Orthorhombic Au3AgCu4Sn4 from first principles

The starting structure is that of CuAuSn (I4/mmm), with 1/4 of the Au replaced by Ag in one ordered arrangement.

We optimised the atoms and lattice with plane-wave PBEsol in VASP, keeping the symmetry. For comparison we relaxed it with the machine-learned potential SevenNet-l3i5.

Computing times, on virtual CPUs of a shared server
Method | k-points | One run
PBEsol (VASP) | 6×6×6 | 3.5 min on 6 CPUs
r2SCAN (VASP) | 6×6×6 | 5.4 min on 12 CPUs
SevenNet-l3i5 | n/a | under 1 s on 1 CPU
One run is the wall time to compute the 12-atom cell from scratch, at fixed geometry with those k-points, plus any analysis of its bands, orbitals and charges, which differs between methods.

The density of states is a broadened average over interpolated bands, and can be 20% or more from the value at the Fermi level itself.

data_Au3AgCu4Sn4
_symmetry_space_group_name_H-M 'Amm2'
_symmetry_Int_Tables_number 38
_cell_length_a 5.759
_cell_length_b 5.829
_cell_length_c 12.702
_cell_angle_alpha 90
_cell_angle_beta 90
_cell_angle_gamma 90
loop_
_atom_site_label
_atom_site_fract_x
_atom_site_fract_y
_atom_site_fract_z
Cu1 0.2496 0.236 0.4997
Ag1 0 0 0.8747
Sn1 0 0 0.3422
Sn2 0 0 0.6576
Sn3 0.5 0 0.8519
Sn4 0.5 0 0.1495
Au1 0 0 0.1247
Au2 0.5 0 0.6365
Au3 0.5 0 0.3642

Method | Formation energy (eV/atom) | Volume per atom (Å³) | Bulk modulus (GPa) | Density of states within 0.4 eV of E_F (states/eV per atom)
PBEsol | −0.093 | 17.77 | n/a | 0.32
SevenNet-l3i5 | −0.060 | 18.82 | 87 | n/a

It has no band gap in PBEsol.

At 0 K, SevenNet-l3i5 finds no imaginary vibration in a supercell of 24 atoms.